Ti2Ru4NiAl3 (R3m)

This crystal was built from Ti2Ru4PtAl3 (R3m; itself made from RuAl by substitution) by replacing Pt by Ni.

How was it computed?
The geometry is from PBE (Quantum ESPRESSO, 50 Ry cutoff) under symmetry constraints. Values from the machine-learned potential PET-OMat-S and AM05 (VASP) follow a separate relaxation.

Computing times, on virtual CPUs of a shared server
Method | k-points | One run
PBE (Quantum ESPRESSO) | 8×8×8 | 3.8 min on 8 CPUs
AM05 (VASP) | 8×8×8 | not given
PET-OMat-S | n/a | under 1 s on 1 CPU
One run is the wall time to compute the 10-atom cell from scratch, at fixed geometry with those k-points, plus any analysis of its bands, orbitals and charges, which differs between methods.

The density of states is a broadened average over interpolated bands, and can be 20% or more from the value at the Fermi level itself. The properties listed below are for a state with no moment on Ni.

What does the calculation predict?
Formation energy (eV/atom): PBE gives −0.736, PET-OMat-S gives −0.742, AM05 gives −0.732
Volume per atom (Å³): PBE gives 13.72, PET-OMat-S gives 13.70, AM05 gives 13.26
Bulk modulus (GPa): PET-OMat-S gives 197
Density of states at E_F (states/eV per atom): PBE gives 0.35, AM05 gives 0.34

It has no band gap in PBE.

What is known of its stability?
At 0 K, PET-OMat-S finds no imaginary vibration in a supercell of 40 atoms.

Where are the atoms?
The crystal is trigonal (R3m). Its primitive cell in POSCAR format:
Ti2Ru4NiAl3
1.0
0 3.7 -2.1362
0 0 -4.2724
-8.6779 -1.2333 2.1362
Al Ti Ru Ni
3 2 4 1
Direct
0.6001 0.6001 0.8003
0.1997 0.1997 0.5991
0.4002 0.4002 0.2005
0.9991 0.9991 0.9973
0.8006 0.8006 0.4018
0.3002 0.3002 0.9005
0.8993 0.8993 0.6978
0.4987 0.4987 0.496
0.7021 0.7021 0.1064
0.1001 0.1001 0.3002